Relaxed structures: Ba

The crystal structure of Ba was changed from bcc to hcp or Cmcm. The composition was held, and the atoms and the lattice relaxed within each structure's symmetry.

Ba (Im-3m), relaxed in OFR2 (VASP):
{"group": "Im-3m", "cell": {"a": 4.98}, "sites": [["Ba", "2a", 0, 0, 0]]}

Ba (P63/mmc), started as hcp, relaxed in OFR2 (VASP):
{"group": "P6_3/mmc", "cell": {"a": 4.434, "c": 7.28}, "sites": [["Ba", "2c", "1/3", "2/3", 0.25]]}
